Computed properties of W2NbS5Te (P3m1)

W2NbS5Te was modelled from W2MoS5Te (P3m1; itself made from WS2 by substitution) by replacing Mo by Zr, then replacing Zr by Nb.

How was it computed?
The geometry is from r2SCAN+D3(BJ) (our DFT code, 500 eV cutoff) under symmetry constraints. Values from the hybrid HSE06+D3(BJ) (our DFT code) and rVV10 (our DFT code) follow a separate relaxation.

Computing times, on virtual CPUs of a shared AMD EPYC server
Method | k-points | One run
r2SCAN+D3(BJ) (our DFT code) | 11×11×2 | 71 s on 1 CPU
r2SCAN+D3(BJ) (VASP) | 11×11×2 | not given
rVV10 (our DFT code) | 11×11×2 | 30 s on 1 CPU
r2SCAN (our DFT code) | 11×11×2 | 34 s on 1 CPU
SCAN+rVV10 (VASP) | 11×11×2 | not given
HSE06+D3(BJ) (our DFT code) | 10×10×2 | 74 s on 4 CPUs
PBEsol+DMFT (w2dynamics) | 12×12×2 | not given
One run is the wall time to compute the 9-atom cell from scratch, at fixed geometry with those k-points, plus any analysis of its bands, orbitals and charges, which differs between methods. DMFT's k-points and times are for primitive cells, which can have fewer atoms, and one run covers its bands and all the iterations of its loop.

The formation energy's elemental references include the S8 molecule. HSE06+D3(BJ) (our DFT code): In tests on layered crystals, this functional made a layer's own lattice about 1% too small, and put the layers about 3% too close. HSE06+D3(BJ) tends to make a metal's bands too wide and its moments too large, so a GGA is often nearer to measurement. The density of states is a broadened average over interpolated bands, and can be 20% or more from the value at the Fermi level itself.

Where are the atoms?
The crystal is trigonal (P3m1). Its primitive cell in extended XYZ format, in Å:
9
Lattice="3.2811 0 0 -1.6406 2.8415 0 0 0 18.7789" pbc="T T T"
S 0 0 10.694
S 1.641 0.947 17.458
S 1.641 0.947 1.725
S 0 1.894 4.647
S 0 1.894 7.781
Nb 1.641 0.947 6.216
Te 0 0 14.103
W 0 0 0.202
W 0 1.894 12.176

What does the calculation predict?
Property | r2SCAN+D3(BJ) | HSE06+D3(BJ) | rVV10
Formation energy (eV/atom) | −0.899 | −0.912 | −0.796
Volume per atom (Å³) | 19.45 | 18.02 | 20.16
Bulk modulus (GPa) | 57 | 74 | 56
Density of states at E_F (states/eV per atom) | 0.31 | 0.22 | 0.34
Shear modulus (GPa) | 37 | 53 | 32
Highest phonon at Γ (cm⁻¹) | n/a | 452 | 398

It has no band gap in r2SCAN+D3(BJ), and the states at the Fermi level are mainly Nb d and S p. It has none in HSE06+D3(BJ) either. The tight-binding model GFN1-xTB disagrees on the density of states at E_F, giving 0.53 states/eV per atom. Dynamical mean-field theory (PBEsol+DMFT in w2dynamics; U = 3 eV and J = 0.48 eV on Nb d; a static U of 3 eV on S p and 2 eV on Te p) describes the paramagnet at 600 K. Such results depend on U and J, and some true Mott insulators stay metals. The paramagnet is a Fermi liquid. It has a mass enhancement of 1.1 and no large unscreened d moment.

What is known of its stability?
At 0 K, rVV10 finds no imaginary vibration at the zone centre.